Li2Ag3FeF8 (R-3m)

The starting structure is that of Li5CuF8 (R-3m), with Cu replaced by Fe, and the Li on one of its sites replaced by Ag.

VASP relaxed the atoms and the lattice in PBE+U, with PBE PAW potentials (Li_sv, F, Fe_pv, Ag), a 520 eV cutoff, Gaussian smearing of 0.05 eV, U = 5.3 eV on Fe d and 5×5×5 k-points along the computed cell's own vectors. r2SCAN was run once at that geometry, with no U, from the same starting spins. The spins are collinear and spin–orbit coupling is left out, so no moment has an orbital part. An atom's moment is the part within a sphere round it, so the atoms' moments needn't add up to the cell's. In a test, such moments on V to Ni lay typically 0.2 to 0.4 μB from measured ordered moments. In a test, a search of spin orders like the one below ended with antiparallel spins for three in four known antiferromagnets, and with parallel ones for seven in eight ferromagnets.

Computing times, on virtual CPUs of a shared Intel Xeon server
Method | k-points | Work | Runs | Total CPU time
PBE+U (VASP) | 5×5×5 | 1 cell of 14 atoms, relaxed | 6 | 3.4 h
r2SCAN (VASP) | 5×5×5 | 1 cell of 14 atoms, fixed geometry | 1 | 71 min
A total includes any relaxation, mostly from another method's geometry, and further runs for band edges, spin states, other properties or references, whose cells and meshes can differ.

The PBE+U formation energy is against the pure elements, each relaxed by the same method but with no U on Fe. It includes the fitted corrections of Wang et al. (2021) that the Materials Project uses: −0.462 eV for each F and −2.256 eV for each Fe. In a test on known compounds, such values lay typically 0.05 eV per atom from measured enthalpies, and over 0.18 in one case of ten. It doesn't show whether the crystal is stable against other compounds.

Net spin moment of the 14-atom cell: PBE+U gives 5.00 μB, r2SCAN gives 5.00 μB
Formation energy: PBE+U gives −2.169 eV/atom
Volume: PBE+U gives 13.77 Å³ per atom

In PBE+U the state given has parallel spins, and a gap at the computed k-points. Its spins started with sizes of 5 μB on Fe. The crystal was first relaxed from a start with parallel spins, and two other patterns of signs were then tried at that geometry. The first state is the one given. The nearest other had antiparallel spins that cancel, and lay within 1 meV per atom of Fe of it, above or below. So small a difference leaves the true order open. The relaxation kept the symmetry of the atoms and their starting spins. Any distortions of under 0.02 Å were then averaged out.

The crystal is trigonal (R-3m). Its 14-atom cell in JSON:
{"lattice_angstrom": [[3.015, 1.7407, 6.122], [-3.015, 1.7407, 6.122], [0.0, -3.4814, 6.122]], "species": ["Li", "Li", "F", "F", "F", "F", "F", "F", "F", "F", "Fe", "Ag", "Ag", "Ag"], "fractional": [[0.856, 0.856, 0.856], [0.144, 0.144, 0.144], [0.7168, 0.7168, 0.2467], [0.7535, 0.7535, 0.7535], [0.7168, 0.2467, 0.7168], [0.7533, 0.2832, 0.2832], [0.2467, 0.7168, 0.7168], [0.2832, 0.7533, 0.2832], [0.2465, 0.2465, 0.2465], [0.2832, 0.2832, 0.7533], [0.5, 0.5, 0.5], [0.0, 0.5, 0.5], [0.5, 0.0, 0.5], [0.5, 0.5, 0.0]]}

Spin moments in μB, in the same order of atoms:
PBE+U: 0.00 0.00 0.08 0.00 0.08 0.08 0.08 0.08 0.00 0.08 4.43 0.00 0.00 0.00
r2SCAN: 0.00 0.00 0.10 0.00 0.10 0.10 0.10 0.10 0.00 0.10 4.28 0.00 0.00 0.00